Trigonal Ge2Bi2S2Te3 from first principles

The starting structure is that of Ge2Bi2Te5 (R3m), with 2/5 of the Te replaced by S in one ordered arrangement.

Structure relaxed by r2SCAN+rVV10 in our DFT code. Relaxed separately: rVV10 (our DFT code).

Computing times, on virtual CPUs of a shared AMD EPYC server
Method | k-points | One run
r2SCAN+rVV10 (our DFT code) | 6×6×6 | 84 s on 1 CPU
r2SCAN+rVV10 (VASP) | 6×6×6 | not given
rVV10 (our DFT code) | 6×6×6 | 48 s on 1 CPU
LAK (VASP) | 6×6×6 | not given
TASK (VASP) | 6×6×6 | not given
HSE06 (VASP) | 3×3×3 | not given
One run is the wall time to compute the 9-atom cell from scratch, at fixed geometry with those k-points, plus any analysis of its bands, orbitals and charges, which differs between methods. Semilocal runs correct the energies, forces and stresses of HSE06 (VASP) for a coarse k-mesh, and a single run's time leaves them out.

The formation energy's elemental references include the S8 molecule.

The crystal is trigonal (R3m). Its primitive cell in JSON:
{"lattice_angstrom": [[4.1274, 0.0, 0.0], [2.0637, 3.5744, 0.0], [0.0, -2.383, 17.2532]], "species": ["S", "S", "Ge", "Ge", "Te", "Te", "Te", "Bi", "Bi"], "fractional": [[0.0102, 0.9796, 0.9694], [0.3981, 0.2037, 0.8056], [0.0833, 0.8333, 0.75], [0.4886, 0.0229, 0.5343], [0.6088, 0.7823, 0.1735], [0.794, 0.412, 0.618], [0.1979, 0.6042, 0.4063], [0.901, 0.198, 0.297], [0.318, 0.3639, 0.0459]]}

Property | r2SCAN+rVV10 | rVV10
Formation energy (eV/atom) | −0.174 | −0.207
Bulk modulus (GPa) | n/a | 34
Shear modulus (GPa) | n/a | 15

At 0 K, rVV10 finds no imaginary vibration at the zone centre.